In8Al (I4/mmm)

The starting structure is a calculated one from the Alexandria database (agm003266700).

Method
Our DFT code relaxed the cell in r2SCAN, with our DFT code's soft PAW datasets, plane waves to 500 eV, Gaussian smearing of 0.1 eV. A copy was also relaxed with PBEsol (our DFT code) and the machine-learned potential PET-MAD-S 1.6.

Computing times, on virtual CPUs of a shared AMD EPYC server
Method | k-points | One run
r2SCAN (our DFT code) | 7×7×7 | 57 s on 1 CPU
r2SCAN (VASP) | 7×7×7 | not given
PBEsol (our DFT code) | 7×7×7 | 33 s on 1 CPU
r2SCAN+D4+SOC (our DFT code) | 7×7×7 | 61 s on 2 CPUs
HSE06 (our DFT code) | 7×7×7 | 46 s on 12 CPUs
HISS (our DFT code) | 7×7×7 | 56 s on 12 CPUs
PET-MAD-S 1.6 | n/a | under 1 s on 1 CPU
One run is the wall time to compute the 9-atom cell from scratch, at fixed geometry with those k-points, plus any analysis of its bands, orbitals and charges, which differs between methods.

The density of states is a broadened average over interpolated bands, and can be 20% or more from the value at the Fermi level itself.

Properties
Method | Formation energy (eV/atom) | Volume per atom (Å³) | Density of states at E_F (states/eV per atom) | Highest phonon at Γ (cm⁻¹)
r2SCAN | 0.064 | 25.27 | 0.40 | n/a
PBEsol | 0.048 | 24.67 | 0.44 | 148
PET-MAD-S 1.6 | 0.062 | 24.95 | n/a | 131

It has no band gap in r2SCAN, and the states at the Fermi level are mainly In p and In s. It has none in HSE06 or HISS either. With 10×10×10 k-points in place of 7×7×7, r2SCAN gives a density of states at E_F of 0.44 states/eV per atom.

Stability
At 0 K, PET-MAD-S 1.6 finds almost no stiffness against one strain. In r2SCAN it is unstable against its elements.

Structure
data_In8Al
_symmetry_space_group_name_H-M 'I4/mmm'
_symmetry_Int_Tables_number 139
_cell_length_a 10.155
_cell_length_b 10.155
_cell_length_c 4.411
_cell_angle_alpha 90
_cell_angle_beta 90
_cell_angle_gamma 90
loop_
_atom_site_label
_atom_site_fract_x
_atom_site_fract_y
_atom_site_fract_z
Al1 0 0 0
In1 0.3396 0.3396 0
In2 0 0.3286 0